Relaxed structures: Zn4SnSiO8

One point defect at a time was put into Zn4SnSiO8: Zn vacancy; H interstitial. The perfect cell has 28 atoms. Its lattice was held, and the atoms relaxed.

A neutral Zn vacancy in Zn4SnSiO8 (F-43m), 28-atom cell, spin-polarized, relaxed in PBE (GPAW):
27
Lattice="-4.2605 -4.2605 0 -4.2605 4.2605 0 0 0 -8.5209" pbc="T T T"
Zn -5.204 -3.105 -7.561
Zn -7.365 -0.944 -7.561
O -5.318 -1.058 -7.426
O -3.051 1.21 -7.353
O -1.158 -1.158 -7.327
O -3.139 -3.139 -7.2
Si -2.129 -2.129 -6.339
O -5.393 -3.089 -5.43
O -7.35 -1.133 -5.43
O -3.111 -1.107 -5.364
Zn -5.299 -1.039 -5.357
O -5.368 1.149 -5.364
Zn -3.178 1.082 -5.32
Sn -0.019 -0.019 -4.31
O -3.143 -3.143 -3.217
O -1.16 -1.16 -3.172
O -3.162 1.098 -3.174
O -5.46 -1.199 -3.064
Zn -3.261 -1.173 -3.11
Zn -5.433 0.999 -3.11
Si -2.208 2.052 -2.12
O -3.079 -1.098 -1.134
Zn -1.058 -1.058 -1.092
O -1.285 1.058 -1.134
O -5.359 1.181 -1.134
O -3.202 2.976 -1.134
Sn -4.16 0.1 -0.031

A neutral H interstitial in Zn4SnSiO8 (F-43m), 28-atom cell, relaxed in PBE (GPAW):
29
Lattice="-4.2605 -4.2605 0 -4.2605 4.2605 0 0 0 -8.5209" pbc="T T T"
Sn -4.238 0.059 -8.475
Zn -5.251 -3.215 -7.475
Zn -7.377 -1.092 -7.512
O -7.267 1.082 -7.478
O -5.254 3.053 -7.501
O -5.316 -1.166 -7.375
O -3.021 1.12 -7.352
Si -6.188 2.001 -6.593
O -2.851 -1.281 -5.535
O -5.267 1.075 -5.506
O -5.364 -3.064 -5.427
O -7.392 -1.039 -5.435
Zn -5.364 -1.026 -5.316
Zn -3.161 1.202 -5.297
H -2.275 -1.248 -4.71
Sn -4.231 -4.167 -4.239
O -1.304 -1.076 -3.295
Zn -5.344 1.144 -3.245
O -3.113 -2.979 -3.121
O -5.442 -1.112 -3.138
O -3.142 1.189 -3.15
Zn -3.405 -0.925 -2.9
Si -6.398 -2.118 -2.146
O -5.409 -3.107 -1.2
O -7.381 -1.125 -1.183
O -5.328 1.149 -1.202
Zn -5.281 3.227 -1.154
Zn -7.389 1.05 -1.08
O -3.069 -1.137 -0.996
